Relaxed structures: HfZrSe2Te2

In HfZrSe2Te2, one Hf atom in 4 was replaced by La or Ta. All runs used one cell of 24 atoms, in which the atoms and the lattice relaxed.

HfZrSe2Te2 (P3m1), relaxed in PBE+D3(BJ) (GPAW):
{"group": "P3m1", "cell": {"a": 3.8, "c": 12.68}, "sites": [["Hf", "1a", 0, 0, 0.9828], ["Se", "1b", "1/3", "2/3", 0.8639], ["Se", "1c", "2/3", "1/3", 0.6375], ["Te", "1b", "1/3", "2/3", 0.3683], ["Te", "1c", "2/3", "1/3", 0.13], ["Zr", "1a", 0, 0, 0.5175]]}

La substituting for Hf in HfZrSe2Te2 (P3m1), 1 in 4, relaxed in PBE+D3(BJ) (GPAW):
{"group": "P3m1", "cell": {"a": 7.774, "c": 12.549}, "sites": [["Hf", "3d", 0.0012, 0.5006, 0.9864], ["La", "1a", 0, 0, 0.9651], ["Se", "1b", "1/3", "2/3", 0.633], ["Se", "1c", "2/3", "1/3", 0.8695], ["Se", "3d", 0.1872, 0.3743, 0.8602], ["Se", "3d", 0.3336, 0.1668, 0.6352], ["Te", "1b", "1/3", "2/3", 0.1346], ["Te", "1c", "2/3", "1/3", 0.3692], ["Te", "3d", 0.1665, 0.333, 0.3696], ["Te", "3d", 0.3438, 0.1719, 0.1346], ["Zr", "1a", 0, 0, 0.5179], ["Zr", "3d", 0.5003, 0.0005, 0.5175]]}

Ta substituting for Hf in HfZrSe2Te2 (P3m1), 1 in 4, relaxed in PBE+D3(BJ) (GPAW):
{"group": "P3m1", "cell": {"a": 7.518, "c": 12.695}, "sites": [["Hf", "3d", 0.0008, 0.5004, 0.9812], ["Se", "1b", "1/3", "2/3", 0.6396], ["Se", "1c", "2/3", "1/3", 0.8613], ["Se", "3d", 0.1617, 0.3233, 0.8636], ["Se", "3d", 0.3333, 0.1667, 0.6391], ["Ta", "1a", 0, 0, 0.9879], ["Te", "1b", "1/3", "2/3", 0.1301], ["Te", "1c", "2/3", "1/3", 0.3673], ["Te", "3d", 0.1665, 0.3331, 0.3672], ["Te", "3d", 0.3306, 0.1653, 0.1298], ["Zr", "1a", 0, 0, 0.5178], ["Zr", "3d", 0.0002, 0.5001, 0.5177]]}
